W3MoS4Te4 (Cm)

The starting structure is that of WS2 (R3m), with 1/4 of the W replaced by Mo and 1/2 of the S replaced by Te in one ordered arrangement.

Method
Structure relaxed by r2SCAN+rVV10 in our DFT code. Also run on that structure: the hybrid HSE06 (our DFT code) and GLLB-SC (GPAW). Relaxed separately: rVV10 (our DFT code).

Computing times, on virtual CPUs of a shared AMD EPYC server
Method | k-points | One run
r2SCAN+rVV10 (our DFT code) | 8×8×3 | 2.1 min on 2 CPUs
r2SCAN+rVV10 (VASP) | 8×8×3 | not given
rVV10 (our DFT code) | 8×8×3 | 2.4 min on 1 CPU
GLLB-SC (GPAW) | 8×8×3 | not given
HSE06 (our DFT code) | 5×5×2 | 2.6 min on 2 CPUs
HISS (our DFT code) | 5×5×2 | 2.9 min on 2 CPUs
One run is the wall time to compute the 12-atom cell from scratch, at fixed geometry with those k-points, plus any analysis of its bands, orbitals and charges, which differs between methods. Semilocal runs correct the energies, forces and stresses of HSE06 (our DFT code) and HISS (our DFT code) for a coarse k-mesh, and a single run's time leaves them out.

Spin-orbit coupling is left out of the properties listed below, though the crystal holds Te and W. The formation energy's elemental references include the S8 molecule. The HSE06 k-mesh is coarse, which can put its gap about 0.05 eV off.

Structure
The crystal is monoclinic (Cm). Its primitive cell in POSCAR format:
W3MoS4Te4
1.0
0 -3.3548 0
-7.1102 1.6774 0.104
1.8589 0 -11.4456
S Mo Te W
4 1 4 3
Direct
0.8892 0.7784 0.1356
0.1083 0.2166 0.1822
0.3891 0.7781 0.9026
0.6089 0.2177 0.9498
0.9992 0.9983 0.4977
0.368 0.7361 0.3782
0.6293 0.2586 0.4342
0.8692 0.7384 0.6463
0.1298 0.2595 0.7029
0.4988 0.9977 0.2338
0.4992 0.9984 0.7671
0.9988 0.9976 0.001

Properties
Property | r2SCAN+rVV10 | HSE06 | rVV10 | GLLB-SC
Band gap (eV) | 1.08 | 1.44 | 0.86 | 1.52
Formation energy (eV/atom) | −0.551 | n/a | −0.445 | n/a
Volume per atom (Å³) | 22.70 | n/a | 23.32 | n/a
Bulk modulus (GPa) | n/a | n/a | 43 | n/a
Harmonic-mean electron mass (m_e) | 0.898 | 0.845 | 0.961 | n/a
Harmonic-mean hole mass (m_e) | 1.03 | 0.96 | 1.05 | n/a

In r2SCAN+rVV10 the gap is indirect; the conduction edge is mainly W d and Mo d.

Stability
At 0 K, rVV10 finds no imaginary vibration at the zone centre.